Relaxed structures: Mg3PtPd2Zn3

One point defect at a time was put into Mg3PtPd2Zn3: Mg vacancy; Zn-on-Pd antisite; O interstitial. The perfect cell has 27 atoms. Its lattice was held, and the atoms relaxed.

Mg3PtPd2Zn3 (P-62m), relaxed in r2SCAN:
{"group": "P-62m", "cell": {"a": 7.502, "c": 2.872}, "sites": [["Mg", "3f", 0, 0.7043, 0], ["Pd", "2c", "1/3", "2/3", 0], ["Pt", "1b", 0, 0, 0.5], ["Zn", "3g", 0, 0.3717, 0.5]]}

Mg3PtPd2Zn3 (P-62m), relaxed in PBEsol:
{"group": "P-62m", "cell": {"a": 7.483, "c": 2.849}, "sites": [["Mg", "3f", 0, 0.2968, 0], ["Pd", "2c", "1/3", "2/3", 0], ["Pt", "1b", 0, 0, 0.5], ["Zn", "3g", 0, 0.6289, 0.5]]}

A neutral Mg vacancy in Mg3PtPd2Zn3 (P-62m), 27-atom cell, relaxed in r2SCAN:
{"group": "Amm2", "cell": {"a": 8.616, "b": 12.994, "c": 7.502}, "sites": [["Mg", "4c", 0.3107, 0, 0.6999], ["Mg", "4d", 0, 0.1535, 0.1558], ["Mg", "8f", 0.3334, 0.144, 0.1433], ["Pd", "4d", 0, 0.1551, 0.5168], ["Pd", "8f", 0.332, 0.1673, 0.4971], ["Pt", "2b", 0.5, 0, 0.9841], ["Pt", "4c", 0.1552, 0, 0.9974], ["Zn", "2b", 0.5, 0, 0.3782], ["Zn", "4c", 0.1627, 0, 0.3734], ["Zn", "4e", 0.5, 0.1845, 0.8056], ["Zn", "8f", 0.1619, 0.1851, 0.8187]]}

A neutral Mg vacancy in Mg3PtPd2Zn3 (P-62m), 27-atom cell, relaxed in PBEsol:
{"group": "Amm2", "cell": {"a": 8.548, "b": 12.96, "c": 7.483}, "sites": [["Mg", "4c", 0.3066, 0, 0.3028], ["Mg", "4d", 0, 0.1545, 0.8426], ["Mg", "8f", 0.3338, 0.1443, 0.8563], ["Pd", "4d", 0, 0.1532, 0.4803], ["Pd", "8f", 0.3323, 0.1679, 0.5036], ["Pt", "2b", 0.5, 0, 0.0185], ["Pt", "4c", 0.1553, 0, 0.0019], ["Zn", "2b", 0.5, 0, 0.6211], ["Zn", "4c", 0.1629, 0, 0.6293], ["Zn", "4e", 0.5, 0.1839, 0.1951], ["Zn", "8f", 0.1622, 0.1848, 0.18]]}

A neutral Zn-on-Pd antisite in Mg3PtPd2Zn3 (P-62m), 27-atom cell, relaxed in r2SCAN:
{"group": "P-6", "cell": {"a": 7.502, "c": 8.616}, "sites": [["Mg", "3j", 0.2975, 0.0068, 0], ["Mg", "6l", 0.296, 0.0005, 0.3334], ["Pd", "1e", "2/3", "1/3", 0], ["Pd", "2h", "1/3", "2/3", 0.3218], ["Pd", "2i", "2/3", "1/3", 0.3335], ["Pt", "1b", 0, 0, 0.5], ["Pt", "2g", 0, 0, 0.1665], ["Zn", "1c", "1/3", "2/3", 0], ["Zn", "3k", 0.0026, 0.629, 0.5], ["Zn", "6l", 0.3723, 0.3688, 0.1651]]}

A neutral Zn-on-Pd antisite in Mg3PtPd2Zn3 (P-62m), 27-atom cell, relaxed in PBEsol:
{"group": "P-6", "cell": {"a": 7.483, "c": 8.548}, "sites": [["Mg", "3j", 0.2985, 0.0064, 0], ["Mg", "6l", 0.2969, 0.0002, 0.3334], ["Pd", "1e", "2/3", "1/3", 0], ["Pd", "2h", "1/3", "2/3", 0.3222], ["Pd", "2i", "2/3", "1/3", 0.3337], ["Pt", "1b", 0, 0, 0.5], ["Pt", "2g", 0, 0, 0.1664], ["Zn", "1c", "1/3", "2/3", 0], ["Zn", "3k", 0.0023, 0.6297, 0.5], ["Zn", "6l", 0.3718, 0.3675, 0.1656]]}

A neutral O interstitial in Mg3PtPd2Zn3 (P-62m), 27-atom cell, relaxed in r2SCAN:
{"group": "Amm2", "cell": {"a": 8.616, "b": 12.994, "c": 7.502}, "sites": [["Mg", "2b", 0.5, 0, 0.3437], ["Mg", "4c", 0.1636, 0, 0.3054], ["Mg", "4e", 0.5, 0.1199, 0.7804], ["Mg", "8f", 0.1716, 0.1504, 0.8756], ["O", "2b", 0.5, 0, 0.6062], ["Pd", "4e", 0.5, 0.2181, 0.4699], ["Pd", "8f", 0.1661, 0.1677, 0.5153], ["Pt", "2a", 0, 0, 0.0138], ["Pt", "4c", 0.3406, 0, 0.0212], ["Zn", "2a", 0, 0, 0.6392], ["Zn", "4c", 0.2741, 0, 0.6516], ["Zn", "4d", 0, 0.1874, 0.2014], ["Zn", "8f", 0.3298, 0.1825, 0.1974]]}

A neutral O interstitial in Mg3PtPd2Zn3 (P-62m), 27-atom cell, relaxed in PBEsol:
{"group": "Amm2", "cell": {"a": 8.548, "b": 12.96, "c": 7.483}, "sites": [["Mg", "2a", 0, 0, 0.6569], ["Mg", "4c", 0.3361, 0, 0.6929], ["Mg", "4d", 0, 0.121, 0.2164], ["Mg", "8f", 0.3289, 0.1513, 0.1257], ["O", "2a", 0, 0, 0.3929], ["Pd", "4d", 0, 0.2151, 0.5296], ["Pd", "8f", 0.3339, 0.1676, 0.4851], ["Pt", "2b", 0.5, 0, 0.9865], ["Pt", "4c", 0.1604, 0, 0.9789], ["Zn", "2b", 0.5, 0, 0.3602], ["Zn", "4c", 0.2258, 0, 0.3463], ["Zn", "4e", 0.5, 0.1868, 0.7993], ["Zn", "8f", 0.1697, 0.1823, 0.8046]]}
